Relaxed structures: Ga2Al3P5

One point defect at a time was put into Ga2Al3P5: Ga-on-Al antisite (site 2 of 2); O interstitial. The perfect cell has 50 atoms. Its lattice was held, and the atoms relaxed.

Ga2Al3P5 (I-4m2), relaxed in HSE06:
{"group": "I-4m2", "cell": {"a": 3.872, "c": 27.334}, "sites": [["Al", "2a", 0, 0, 0], ["Al", "4e", 0, 0, 0.1999], ["Ga", "4e", 0, 0, 0.4], ["P", "2c", 0, 0.5, 0.25], ["P", "4f", 0, 0.5, 0.0499], ["P", "4f", 0, 0.5, 0.6501]]}

Ga2Al3P5 (I-4m2), relaxed in r2SCAN+D4:
{"group": "I-4m2", "cell": {"a": 3.857, "c": 27.219}, "sites": [["Al", "2a", 0, 0, 0], ["Al", "4e", 0, 0, 0.1998], ["Ga", "4e", 0, 0, 0.4001], ["P", "2c", 0, 0.5, 0.25], ["P", "4f", 0, 0.5, 0.0499], ["P", "4f", 0, 0.5, 0.6499]]}

A neutral Ga-on-Al antisite (site 2 of 2) in Ga2Al3P5 (I-4m2), 50-atom cell, relaxed in HSE06:
50
Lattice="3.8725 7.7449 0 7.7449 -3.8725 0 -5.8087 -1.9362 -13.6668" pbc="T T T"
P -3.872 -1.936 -12.304
P 0 -1.936 -12.304
P 3.872 -1.936 -12.304
P 0 1.936 -12.304
P 3.873 1.937 -12.304
Ga 0 -3.872 -10.934
Ga -3.872 0 -10.934
Ga 0 0 -10.934
Ga 3.873 0 -10.934
Ga 0 3.872 -10.934
P 1.936 -3.872 -9.565
P -1.936 0 -9.565
P 1.937 0 -9.565
P 5.809 0 -9.564
P 1.935 3.873 -9.565
Al -1.936 -1.936 -8.2
Al 1.936 -1.937 -8.2
Al -1.937 1.936 -8.2
Al 1.936 1.936 -8.201
Al 5.809 1.937 -8.2
P 0 -1.936 -6.834
P 3.872 -1.934 -6.835
P 0 1.937 -6.834
P 3.873 1.935 -6.834
P 7.745 1.934 -6.835
Ga 3.872 -3.872 -5.464
Al 0 0 -5.468
Al 3.872 0 -5.466
Al 0 3.873 -5.466
Al 3.872 3.872 -5.468
P 5.811 -3.872 -4.101
P 1.935 0 -4.102
P 5.809 0 -4.102
P 1.937 3.873 -4.102
P 5.806 3.872 -4.101
Ga 1.937 -1.937 -2.733
Ga 5.808 -1.936 -2.733
Ga 1.936 1.936 -2.732
Ga 5.809 1.936 -2.733
Ga 9.68 1.937 -2.733
P 3.873 -1.936 -1.363
P 7.745 -1.937 -1.363
P 3.873 1.937 -1.363
P 7.745 1.936 -1.363
P 3.872 5.809 -1.364
Al 0 0 0
Al 3.872 0 0
Al 7.745 0 0
Al 3.872 3.873 0
Al 7.745 3.872 0

A neutral Ga-on-Al antisite (site 2 of 2) in Ga2Al3P5 (I-4m2), 50-atom cell, relaxed in PBEsol:
50
Lattice="3.8629 7.7257 0 7.7257 -3.8629 0 -5.7943 -1.9314 -13.6246" pbc="T T T"
P -3.863 -1.932 -12.262
P 0 -1.931 -12.262
P 3.863 -1.931 -12.262
P 0 1.931 -12.262
P 3.863 1.932 -12.262
Ga 0 -3.862 -10.9
Ga -3.863 0 -10.901
Ga 0 0 -10.9
Ga 3.863 0.001 -10.901
Ga 0 3.862 -10.901
P 1.932 -3.863 -9.542
P -1.932 0 -9.542
P 1.932 -0.001 -9.541
P 5.794 0 -9.54
P 1.931 3.863 -9.541
Al -1.933 -1.93 -8.18
Al 1.933 -1.933 -8.18
Al -1.933 1.93 -8.18
Al 1.931 1.931 -8.182
Al 5.795 1.932 -8.18
P 0 -1.931 -6.813
P 3.863 -1.934 -6.81
P 0 1.933 -6.813
P 3.863 1.93 -6.813
P 7.726 1.934 -6.81
Al -0.001 0.001 -5.445
Al 3.862 -0.002 -5.443
Al 7.726 0.002 -5.443
Al 3.864 3.862 -5.445
Ga 7.726 3.863 -5.44
P 5.793 -3.863 -4.084
P 1.93 0 -4.083
P 5.794 0 -4.083
P 1.933 3.863 -4.083
P 5.795 3.863 -4.084
Ga 1.933 -1.932 -2.725
Ga 5.793 -1.932 -2.725
Ga 1.931 1.931 -2.723
Ga 5.796 1.932 -2.725
Ga 9.656 1.932 -2.725
P 3.863 -1.932 -1.363
P 7.725 -1.932 -1.363
P 3.863 1.932 -1.363
P 7.726 1.932 -1.363
P 3.863 5.794 -1.364
Al 0 0 0
Al 3.863 0 0
Al 7.726 0 0
Al 3.862 3.863 0
Al 7.726 3.863 0

A neutral Ga-on-Al antisite (site 2 of 2) in Ga2Al3P5 (I-4m2), 50-atom cell, relaxed in r2SCAN:
50
Lattice="3.8697 7.7394 0 7.7394 -3.8697 0 -5.8046 -1.9349 -13.6537" pbc="T T T"
P -3.869 -1.935 -12.29
P 0 -1.935 -12.29
P 3.869 -1.935 -12.29
P 0 1.935 -12.29
P 3.87 1.935 -12.29
Ga -0.001 -3.869 -10.924
Ga -3.87 0 -10.924
Ga 0.001 0 -10.924
Ga 3.87 0 -10.924
Ga -0.001 3.869 -10.924
P 1.935 -3.87 -9.56
P -1.935 0 -9.56
P 1.936 0 -9.559
P 5.805 0 -9.558
P 1.934 3.87 -9.559
Al -1.936 -1.934 -8.195
Al 1.936 -1.936 -8.195
Al -1.935 1.934 -8.195
Al 1.935 1.935 -8.196
Al 5.805 1.936 -8.195
P 0 -1.935 -6.828
P 3.87 -1.936 -6.826
P 0 1.936 -6.828
P 3.87 1.933 -6.828
P 7.739 1.936 -6.826
Al 0 0.001 -5.461
Al 3.869 -0.001 -5.457
Al 7.74 0.001 -5.457
Al 3.87 3.869 -5.461
Ga 7.739 3.87 -5.455
P 5.805 -3.869 -4.095
P 1.933 0 -4.094
P 5.805 0 -4.094
P 1.936 3.87 -4.094
P 5.805 3.869 -4.095
Ga 1.936 -1.935 -2.73
Ga 5.803 -1.935 -2.73
Ga 1.935 1.935 -2.729
Ga 5.806 1.935 -2.73
Ga 9.673 1.935 -2.73
P 3.87 -1.935 -1.363
P 7.739 -1.936 -1.364
P 3.87 1.936 -1.364
P 7.739 1.935 -1.363
P 3.87 5.805 -1.365
Al 0.001 -0.001 0
Al 3.87 0.001 0
Al 7.739 -0.001 0
Al 3.869 3.87 0
Al 7.739 3.87 0.001

A neutral Ga-on-Al antisite (site 2 of 2) in Ga2Al3P5 (I-4m2), 50-atom cell, relaxed in r2SCAN+D4:
50
Lattice="3.857 7.714 0 7.714 -3.857 0 -5.7855 -1.9285 -13.6096" pbc="T T T"
P -3.856 -1.929 -12.249
P 0 -1.928 -12.249
P 3.856 -1.928 -12.249
P 0 1.928 -12.249
P 3.857 1.929 -12.249
Ga -0.001 -3.857 -10.889
Ga -3.857 0 -10.89
Ga 0.001 0 -10.889
Ga 3.858 0 -10.89
Ga -0.001 3.856 -10.89
P 1.928 -3.857 -9.531
P -1.928 0 -9.531
P 1.93 0 -9.53
P 5.786 0 -9.528
P 1.927 3.857 -9.53
Al -1.929 -1.927 -8.169
Al 1.929 -1.93 -8.169
Al -1.929 1.927 -8.169
Al 1.928 1.928 -8.17
Al 5.786 1.93 -8.169
P 0 -1.928 -6.805
P 3.857 -1.93 -6.803
P 0 1.931 -6.806
P 3.857 1.926 -6.806
P 7.714 1.93 -6.803
Al -0.001 0.001 -5.443
Al 3.856 -0.002 -5.439
Al 7.715 0.002 -5.439
Al 3.858 3.856 -5.443
Ga 7.714 3.857 -5.437
P 5.785 -3.857 -4.08
P 1.926 -0.001 -4.078
P 5.786 0 -4.08
P 1.931 3.858 -4.078
P 5.786 3.857 -4.08
Ga 1.931 -1.93 -2.721
Ga 5.784 -1.929 -2.721
Ga 1.928 1.928 -2.719
Ga 5.787 1.929 -2.721
Ga 9.64 1.93 -2.721
P 3.857 -1.928 -1.359
P 7.713 -1.931 -1.361
P 3.858 1.931 -1.361
P 7.714 1.928 -1.359
P 3.857 5.785 -1.363
Al 0 -0.001 0
Al 3.857 0.001 0
Al 7.714 -0.001 0
Al 3.857 3.858 0
Al 7.714 3.857 0.001

A neutral O interstitial in Ga2Al3P5 (I-4m2), 50-atom cell, relaxed in HSE06:
51
Lattice="3.8725 7.7449 0 7.7449 -3.8725 0 -5.8087 -1.9362 -13.6668" pbc="T T T"
Al -1.924 -1.96 -13.652
Al 1.933 -5.797 -13.646
Al -1.936 1.938 -13.644
P -3.856 -1.937 -12.313
P 0.032 -1.938 -12.319
P 3.882 -1.936 -12.293
P 0.02 1.943 -12.317
P 3.881 1.932 -12.304
Ga 0.055 -3.879 -10.958
Ga 0.053 0.001 -10.957
Ga 0.045 3.883 -10.954
Ga -3.827 -0.006 -10.937
Ga 3.9 0.001 -10.929
P 1.983 -3.872 -9.576
P -1.873 -0.002 -9.593
P 1.969 -0.008 -9.558
P 5.864 0.038 -9.601
P 2.002 3.843 -9.612
Al -1.814 -1.974 -8.28
Al -1.824 1.972 -8.284
Al 2.013 -1.953 -8.202
Al 2.003 1.936 -8.209
Al 5.874 1.956 -8.203
P 7.884 1.871 -6.954
P 4.015 -1.866 -6.944
P 0.069 -1.957 -6.833
P 0.06 1.935 -6.85
P 3.926 1.954 -6.822
Al 4.203 -3.873 -5.74
Al 0.077 -0.008 -5.484
Al 3.909 -0.002 -5.483
Al 7.718 0.011 -5.498
Al 3.698 3.874 -5.443
O 6.547 3.857 -5.014
P 5.903 -3.87 -4.122
P 1.983 -0.022 -4.107
P 5.808 0.03 -4.107
P 1.82 3.866 -4.071
P 5.452 3.874 -3.882
Ga 5.822 -1.924 -2.765
Ga 1.92 1.912 -2.731
Ga 9.663 1.948 -2.742
Ga 5.744 1.9 -2.642
Ga 5.756 5.849 -2.648
P 3.887 -1.939 -1.379
P 7.737 -1.943 -1.362
P 7.739 1.948 -1.362
P 3.818 1.918 -1.306
P 3.82 5.825 -1.316
Al 7.77 0.002 -0.011
Al 7.76 3.881 -0.005

A neutral O interstitial in Ga2Al3P5 (I-4m2), 50-atom cell, relaxed in PBEsol:
51
Lattice="3.8629 7.7257 0 7.7257 -3.8629 0 -5.7943 -1.9314 -13.6246" pbc="T T T"
Al 1.93 -5.785 -13.605
Al -1.914 -1.953 -13.611
Al -1.928 1.933 -13.601
P -3.842 -1.931 -12.271
P 0.036 -1.933 -12.276
P 0.025 1.939 -12.273
P 3.874 1.924 -12.26
P 3.875 -1.932 -12.248
Ga 0.059 -3.87 -10.927
Ga -3.815 -0.007 -10.904
Ga 0.056 0.002 -10.925
Ga 3.892 -0.001 -10.894
Ga 0.047 3.876 -10.923
P 1.979 -3.863 -9.553
P -1.866 -0.003 -9.571
P 5.851 0.043 -9.578
P 1.999 3.831 -9.592
P 1.965 -0.008 -9.533
Al -1.798 -1.971 -8.259
Al -1.81 1.968 -8.266
Al 2.012 -1.95 -8.175
Al 2 1.932 -8.182
Al 5.862 1.952 -8.174
P 4.013 -1.855 -6.923
P 7.872 1.861 -6.936
P 0.073 -1.953 -6.806
P 0.061 1.93 -6.823
P 3.919 1.95 -6.796
Al 4.189 -3.864 -5.728
Al 0.066 -0.008 -5.46
Al 3.892 -0.001 -5.459
Al 7.689 0.012 -5.476
Al 3.676 3.865 -5.423
O 6.475 3.847 -5.064
P 5.874 -3.86 -4.095
P 1.971 -0.023 -4.082
P 5.788 0.032 -4.081
P 1.804 3.855 -4.044
P 5.432 3.865 -3.865
Ga 5.809 -1.916 -2.752
Ga 1.916 1.906 -2.719
Ga 9.639 1.941 -2.728
Ga 5.738 1.9 -2.631
Ga 5.751 5.831 -2.637
P 3.882 -1.931 -1.377
P 7.718 -1.94 -1.362
P 7.723 1.941 -1.358
P 3.811 1.917 -1.31
P 3.814 5.806 -1.321
Al 7.756 0 -0.011
Al 7.745 3.873 -0.006

A neutral O interstitial in Ga2Al3P5 (I-4m2), 50-atom cell, relaxed in r2SCAN+D4:
51
Lattice="3.857 7.714 0 7.714 -3.857 0 -5.7855 -1.9285 -13.6096" pbc="T T T"
Al 1.924 -5.774 -13.589
Al -1.916 -1.953 -13.596
Al -1.927 1.931 -13.588
P -3.84 -1.93 -12.26
P 0.032 -1.93 -12.267
P 0.023 1.936 -12.264
P 3.867 -1.929 -12.239
P 3.865 1.924 -12.25
Ga 0.058 -3.864 -10.915
Ga -3.812 -0.007 -10.893
Ga 0.053 0.002 -10.914
Ga 3.886 0.001 -10.885
Ga 0.045 3.868 -10.91
P -1.866 -0.003 -9.559
P 5.841 0.04 -9.566
P 1.996 3.825 -9.579
P 1.975 -3.856 -9.54
P 1.962 -0.007 -9.524
Al -1.815 1.964 -8.253
Al -1.801 -1.967 -8.249
Al 2.006 -1.946 -8.169
Al 1.997 1.928 -8.175
Al 5.852 1.949 -8.17
P 4 -1.857 -6.914
P 7.856 1.862 -6.927
P 0.072 -1.951 -6.801
P 0.06 1.928 -6.818
P 3.914 1.947 -6.79
Al 4.187 -3.858 -5.718
Al 0.074 -0.008 -5.456
Al 3.891 -0.002 -5.455
Al 7.684 0.015 -5.471
Al 3.681 3.859 -5.416
O 6.509 3.836 -5.006
P 5.875 -3.855 -4.099
P 1.974 -0.024 -4.082
P 5.783 0.033 -4.082
P 1.809 3.851 -4.046
P 5.428 3.859 -3.858
Ga 5.797 -1.915 -2.753
Ga 1.913 1.903 -2.718
Ga 9.623 1.942 -2.728
Ga 5.721 1.895 -2.627
Ga 5.735 5.824 -2.634
P 3.872 -1.931 -1.376
P 7.704 -1.935 -1.361
P 7.707 1.94 -1.359
P 3.802 1.91 -1.302
P 3.805 5.802 -1.313
Al 7.741 0.002 -0.013
Al 7.731 3.866 -0.007
